Relaxed structures: InAl5

A uniaxial stress strained InAl5 along [001]. Positive strain is tensile. Indices refer to the conventional cell of the ordered crystal (C2/m). On the cubic axes of the simpler crystal in which Al and In aren't told apart, [001] is of the type <211>. The atoms and the rest of the lattice relaxed, so that the only stress is the imposed one.

InAl5 (C2/m), relaxed in PBE (GPAW):
{"group": "C2/m", "cell": {"a": 5.078, "b": 9.094, "c": 5.0, "beta": 107.47}, "sites": [["Al", "2d", 0, 0.5, 0.5], ["Al", "4g", 0, 0.3336, 0], ["Al", "4h", 0, 0.1785, 0.5], ["In", "2a", 0, 0, 0]]}

InAl5 (C2/m), relaxed in PBEsol (SIESTA):
{"group": "C2/m", "cell": {"a": 5.042, "b": 8.912, "c": 4.972, "beta": 107.95}, "sites": [["Al", "2d", 0, 0.5, 0.5], ["Al", "4g", 0, 0.334, 0], ["Al", "4h", 0, 0.1768, 0.5], ["In", "2a", 0, 0, 0]]}

InAl5 (C2/m), +1.5% uniaxial strain along [001], relaxed in PBE (GPAW):
{"group": "C2/m", "cell": {"a": 5.101, "b": 8.971, "c": 5.075, "beta": 107.99}, "sites": [["Al", "2d", 0, 0.5, 0.5], ["Al", "4g", 0, 0.3339, 0], ["Al", "4h", 0, 0.1773, 0.5], ["In", "2a", 0, 0, 0]]}

InAl5 (C2/m), +1.5% uniaxial strain along [001], relaxed in PBEsol (SIESTA):
{"group": "C2/m", "cell": {"a": 5.095, "b": 8.762, "c": 5.048, "beta": 109.59}, "sites": [["Al", "2d", 0, 0.5, 0.5], ["Al", "4g", 0, 0.3346, 0], ["Al", "4h", 0, 0.1755, 0.5], ["In", "2a", 0, 0, 0]]}

InAl5 (C2/m), +3% uniaxial strain along [001], relaxed in PBE (GPAW):
{"group": "C2/m", "cell": {"a": 5.151, "b": 8.838, "c": 5.151, "beta": 110.27}, "sites": [["Al", "2d", 0, 0.5, 0.5], ["Al", "4g", 0, 0.3345, 0], ["Al", "4h", 0, 0.1761, 0.5], ["In", "2a", 0, 0, 0]]}

InAl5 (C2/m), +3% uniaxial strain along [001], relaxed in PBEsol (SIESTA):
{"group": "C2/m", "cell": {"a": 5.079, "b": 8.728, "c": 5.122, "beta": 110.29}, "sites": [["Al", "2d", 0, 0.5, 0.5], ["Al", "4g", 0, 0.3343, 0], ["Al", "4h", 0, 0.1747, 0.5], ["In", "2a", 0, 0, 0]]}

InAl5 (C2/m), +4.5% uniaxial strain along [001], relaxed in PBE (GPAW):
{"group": "C2/m", "cell": {"a": 5.148, "b": 8.804, "c": 5.227, "beta": 111.06}, "sites": [["Al", "2d", 0, 0.5, 0.5], ["Al", "4g", 0, 0.3346, 0], ["Al", "4h", 0, 0.1753, 0.5], ["In", "2a", 0, 0, 0]]}

InAl5 (C2/m), +4.5% uniaxial strain along [001], relaxed in PBEsol (SIESTA):
{"group": "C2/m", "cell": {"a": 5.068, "b": 8.7, "c": 5.196, "beta": 110.83}, "sites": [["Al", "2d", 0, 0.5, 0.5], ["Al", "4g", 0, 0.3342, 0], ["Al", "4h", 0, 0.1737, 0.5], ["In", "2a", 0, 0, 0]]}

InAl5 (C2/m), +4.5% uniaxial strain along [001], other dimensions held, relaxed in PBE (GPAW):
{"group": "C2/m", "cell": {"a": 5.099, "b": 9.093, "c": 5.225, "beta": 108.17}, "sites": [["Al", "2d", 0, 0.5, 0.5], ["Al", "4g", 0, 0.3327, 0], ["Al", "4h", 0, 0.1773, 0.5], ["In", "2a", 0, 0, 0]]}

InAl5 (C2/m), +4.5% uniaxial strain along [001], other dimensions held, relaxed in PBEsol (SIESTA):
{"group": "C2/m", "cell": {"a": 5.063, "b": 8.912, "c": 5.195, "beta": 108.69}, "sites": [["Al", "2d", 0, 0.5, 0.5], ["Al", "4g", 0, 0.3333, 0], ["Al", "4h", 0, 0.1751, 0.5], ["In", "2a", 0, 0, 0]]}
